Trigonal FeNi2Ag from first principles

This crystal was modelled from CoNi2Cu (R-3m) by replacing Cu by Ag, then replacing Co by Fe.

Structure relaxed by r2SCAN in our DFT code. Also run on that structure: PBEsol+SOC (VASP). Relaxed separately: the hybrid HSE06 (our DFT code) and PBEsol (our DFT code).

Computing times, on virtual CPUs of a shared AMD EPYC server
Method | k-points | One run
r2SCAN (our DFT code) | 15×15×15 | 2.5 min on 1 CPU
PBEsol (our DFT code) | 15×15×15 | 95 s on 1 CPU
PBEsol+SOC (VASP) | 15×15×15 | not given
r2SCAN-L (VASP) | 15×15×15 | not given
r2SCAN (our DFT code, second run) | 15×15×15 | 95 s on 1 CPU
HSE06 (our DFT code) | 12×12×12 | 1.7 min on 16 CPUs
One run is the wall time to compute the 4-atom cell from scratch, at fixed geometry with those k-points, plus any analysis of its bands, orbitals and charges, which differs between methods.

r2SCAN tends to overstate a metal's moments. The Fermi velocity is from interpolated bands, which at times puts it 10 to 20% too low. HSE06 tends to make a metal's bands too wide and its moments too large, so a GGA is often nearer to measurement. The density of states is a broadened average over interpolated bands, and can be 20% or more from the value at the Fermi level itself. Bulk FeNi2Ag was computed with parallel spins. At its relaxed geometry under PBEsol, the lower of two antiparallel starts ends within 15 meV per magnetic atom, so the true order is left open.

Trigonal, R-3m (No. 166, hexagonal axes), with a = 2.645 Å, c = 25.176 Å
Fe 3a (0, 0, 0)
Ni 6c (0, 0, 0.2573)
Ag 3b (0, 0, 1/2)

Property | r2SCAN | HSE06 | PBEsol | PBEsol+SOC
Formation energy (eV/atom) | 0.154 | 0.033 | 0.159 | n/a
Spin moment per atom (μB) | 1.11 | 1.24 | 0.96 | 0.97
Volume per atom (Å³) | 12.71 | 13.55 | 12.29 | n/a
Bulk modulus (GPa) | n/a | n/a | 177 | n/a
Density of states at E_F (states/eV per atom) | 0.84 | 0.34 | 0.84 | 0.89
Shear modulus (GPa) | n/a | n/a | 65 | n/a
Debye temperature from elasticity (K) | n/a | n/a | 378 | n/a
Highest phonon at Γ (cm⁻¹) | 296 | 261 | 305 | n/a
Mean Fermi velocity (10⁵ m/s) | 4.0 | n/a | 3.8 | n/a

It has no band gap in r2SCAN, and the states at the Fermi level are mainly Ni d and Fe d. It has none in HSE06 either. The force field EAM disagrees on the shear modulus, giving 35 GPa.

At 0 K, r2SCAN finds no imaginary vibration at the zone centre. In r2SCAN it is unstable against its elements.